Hf2Te3SCl4 (Cm)

Hf2Te3SCl4 was derived from HfS2Cl2 (C2/m) by replacing 75% of the S by Te in an ordered pattern.

How was it computed?
VASP relaxed the cell in r2SCAN+D3(BJ), with PBE PAW potentials (S, Cl, Te, Hf_pv), a 450 eV cutoff, Gaussian smearing of 0.1 eV. That geometry also served for the hybrid HSE06+D3(BJ) (VASP). A copy was also relaxed with rev-vdW-DF2 (VASP).

Computing times, on virtual CPUs of a shared Intel Xeon server
Method | k-points | One run
r2SCAN+D3(BJ) (VASP) | 7×7×6 | 3.6 min on 6 CPUs
rev-vdW-DF2 (VASP) | 7×7×6 | 2.8 min on 6 CPUs
HSE06+D3(BJ) (VASP) | 4×4×3 | 17 min on 16 CPUs
One run is the wall time to compute the 10-atom cell from scratch, at fixed geometry with those k-points, plus any analysis of its bands, orbitals and charges, which differs between methods.

Spin-orbit coupling is left out of the properties listed below, though the crystal holds Te. The formation energy's elemental references include the S8 molecule. Optical values are for the mean permittivity over polarisations, from direct transitions, broadened by 0.1 eV or more, and lack excitons, local fields and phonons. They have a k-mesh of their own, which can leave them a few per cent off. For HSE06+D3(BJ) they come from the transitions of r2SCAN+D3(BJ), all moved by the difference between the direct gaps, which can jump by a few tenths of an eV where that gap changes its k-point or its bands. The onset of absorption is not the band gap. In tests on known crystals, it was typically 23% too low in PBEsol and 8% too low in r2SCAN, but 9% too high with the hybrid HSE06.

What does the calculation predict?
Band gap (eV): r2SCAN+D3(BJ) gives 0.79, HSE06+D3(BJ) gives 1.23, rev-vdW-DF2 gives 0.40
Formation energy (eV/atom): r2SCAN+D3(BJ) gives −1.399, rev-vdW-DF2 gives −1.279
Volume per atom (Å³): r2SCAN+D3(BJ) gives 27.02, rev-vdW-DF2 gives 26.62
Onset of strong absorption (10 per μm), in eV: HSE06+D3(BJ) gives 1.83, rev-vdW-DF2 gives 1.07

In r2SCAN+D3(BJ) the gap is indirect; the valence edge is mainly Te p and Hf d.

What is known of its stability?
Its r2SCAN+D3(BJ) energy of mixing from HfS2Cl2 and HfTe2Cl2 in the C2/m structure is −13 meV/atom.

Where are the atoms?
The crystal is monoclinic (Cm). Its primitive cell in fractional coordinates:
a, b, c = 7.011, 7.011, 7.254 Å; α, β, γ = 100.18°, 100.18°, 124.9°
Te 0.1489 0.1489 0.3605
Te 0.8363 0.8363 0.6432
Te 0.3715 0.3715 0.1122
S 0.6909 0.6909 0.9033
Cl 0.9843 0.4324 0.7766
Cl 0.9914 0.5551 0.215
Cl 0.5551 0.9914 0.215
Cl 0.4324 0.9843 0.7766
Hf 0.8479 0.1412 0.9987
Hf 0.1412 0.8479 0.9987